Relaxed structures: Ti3Ta3C4Si2

One point defect at a time was put into Ti3Ta3C4Si2: C vacancy (site 3 of 4); Ta vacancy (site 1 of 3); Si interstitial. The perfect cell has 48 atoms. Its lattice was held, and the atoms relaxed.

A neutral C vacancy (site 3 of 4) in Ti3Ta3C4Si2 (P3m1), 48-atom cell, relaxed in PBE:
{"group": "P3m1", "cell": {"a": 6.256, "c": 17.78}, "sites": [["C", "1a", 0, 0, 0.4278], ["C", "1c", "2/3", "1/3", 0.5757], ["C", "1c", "2/3", "1/3", 0.927], ["C", "3d", 0.0001, 0.5, 0.0734], ["C", "3d", 0.1662, 0.3325, 0.9258], ["C", "3d", 0.1666, 0.3332, 0.5757], ["C", "3d", 0.5002, 0.0004, 0.4278], ["Si", "1b", "1/3", "2/3", 0.2466], ["Si", "1b", "1/3", "2/3", 0.7504], ["Si", "3d", 0.3274, 0.1637, 0.2467], ["Si", "3d", 0.3359, 0.1679, 0.7508], ["Ta", "1b", "1/3", "2/3", 0.001], ["Ta", "1b", "1/3", "2/3", 0.5016], ["Ta", "1c", "2/3", "1/3", 0.3599], ["Ta", "3d", 0.1668, 0.3335, 0.3597], ["Ta", "3d", 0.3333, 0.1666, 0.5016], ["Ta", "3d", 0.34, 0.17, 0.9981], ["Ti", "1a", 0, 0, 0.6393], ["Ti", "1a", 0, 0, 0.8632], ["Ti", "1c", "2/3", "1/3", 0.1363], ["Ti", "3d", 0.0007, 0.5003, 0.8623], ["Ti", "3d", 0.1701, 0.3403, 0.1384], ["Ti", "3d", 0.5, 0, 0.6389]]}

A neutral Ta vacancy (site 1 of 3) in Ti3Ta3C4Si2 (P3m1), 48-atom cell, relaxed in PBE:
{"group": "P3m1", "cell": {"a": 6.256, "c": 17.78}, "sites": [["C", "1a", 0, 0, 0.5743], ["C", "1a", 0, 0, 0.9256], ["C", "1b", "1/3", "2/3", 0.0741], ["C", "1b", "1/3", "2/3", 0.4265], ["C", "3d", 0, 0.5, 0.9253], ["C", "3d", 0.0008, 0.5004, 0.5749], ["C", "3d", 0.3348, 0.1674, 0.427], ["C", "3d", 0.3352, 0.1676, 0.0737], ["Si", "1c", "2/3", "1/3", 0.2498], ["Si", "1c", "2/3", "1/3", 0.7503], ["Si", "3d", 0.1531, 0.3063, 0.2495], ["Si", "3d", 0.166, 0.332, 0.7502], ["Ta", "1c", "2/3", "1/3", 0.5064], ["Ta", "1c", "2/3", "1/3", 0.9994], ["Ta", "3d", 0.165, 0.3301, 0.4989], ["Ta", "3d", 0.1668, 0.3335, 0.9995], ["Ta", "3d", 0.5035, 0.007, 0.3621], ["Ti", "1a", 0, 0, 0.1357], ["Ti", "1b", "1/3", "2/3", 0.6376], ["Ti", "1b", "1/3", "2/3", 0.8623], ["Ti", "3d", 0.001, 0.5005, 0.1368], ["Ti", "3d", 0.3325, 0.1662, 0.6387], ["Ti", "3d", 0.3332, 0.1666, 0.8626]]}

A neutral Si interstitial in Ti3Ta3C4Si2 (P3m1), 48-atom cell, relaxed in PBE:
{"group": "P3", "cell": {"a": 6.256, "c": 17.78}, "sites": [["C", "1a", 0, 0, 0.5786], ["C", "1a", 0, 0, 0.9225], ["C", "1b", "1/3", "2/3", 0.0696], ["C", "1b", "1/3", "2/3", 0.432], ["C", "3d", 0.0003, 0.5002, 0.9228], ["C", "3d", 0.0006, 0.5006, 0.5786], ["C", "3d", 0.3373, 0.167, 0.0698], ["C", "3d", 0.3395, 0.1682, 0.4315], ["Si", "1b", "1/3", "2/3", 0.2469], ["Si", "1c", "2/3", "1/3", 0.2466], ["Si", "1c", "2/3", "1/3", 0.751], ["Si", "3d", 0.0141, 0.2382, 0.2457], ["Si", "3d", 0.1665, 0.8327, 0.751], ["Ta", "1a", 0, 0, 0.3685], ["Ta", "1c", "2/3", "1/3", 0.5063], ["Ta", "1c", "2/3", "1/3", 0.9964], ["Ta", "3d", 0.167, 0.8327, 0.5051], ["Ta", "3d", 0.1672, 0.3346, 0.9965], ["Ta", "3d", 0.4989, 0.0008, 0.3623], ["Ti", "1a", 0, 0, 0.1268], ["Ti", "1b", "1/3", "2/3", 0.6415], ["Ti", "1b", "1/3", "2/3", 0.8607], ["Ti", "3d", 0.3329, 0.1663, 0.6416], ["Ti", "3d", 0.3334, 0.1668, 0.8607], ["Ti", "3d", 0.498, 0.4971, 0.1341]]}
